Computed properties of Pd3Sn2Sb2 (Cm)

This crystal was built from Ni3Sn2Sb2 (Cm; itself made from Ni3Sn4 by substitution) by replacing Ni by Pd.

Method
We optimised the atoms and lattice with plane-wave PBEsol in Quantum ESPRESSO, keeping the symmetry. For comparison we relaxed it with the machine-learned potential PET-OMat-S.

Computing times, on virtual CPUs of a shared server
Method | k-points | One run
PBEsol (Quantum ESPRESSO) | 9×9×7 | 5.1 min on 16 CPUs
LAK (VASP) | 9×9×7 | not given
PET-OMat-S | n/a | under 1 s on 1 CPU
One run is the wall time to compute the 7-atom cell from scratch, at fixed geometry with those k-points, plus any analysis of its bands, orbitals and charges, which differs between methods.

The density of states is a broadened average over interpolated bands, and can be 20% or more from the value at the Fermi level itself.

Structure
data_Pd3Sn2Sb2
_symmetry_space_group_name_H-M 'Cm'
_symmetry_Int_Tables_number 8
_cell_length_a 12.657
_cell_length_b 4.243
_cell_length_c 5.54
_cell_angle_alpha 90
_cell_angle_beta 104.44
_cell_angle_gamma 90
loop_
_atom_site_label
_atom_site_fract_x
_atom_site_fract_y
_atom_site_fract_z
Pd1 0.0008 0 0.0014
Pd2 0.7789 0 0.6767
Pd3 0.2223 0 0.3239
Sn1 0.4304 0 0.6868
Sn2 0.1707 0 0.8069
Sb1 0.5707 0 0.3203
Sb2 0.8263 0 0.1841

Properties
Property | PBEsol | PET-OMat-S
Formation energy (eV/atom) | −0.448 | −0.414
Volume per atom (Å³) | 20.58 | 21.53
Bulk modulus (GPa) | n/a | 85
Density of states at E_F (states/eV per atom) | 0.36 | n/a

It has no band gap in PBEsol.

Stability
At 0 K, PET-OMat-S finds no imaginary vibration in a supercell of 56 atoms.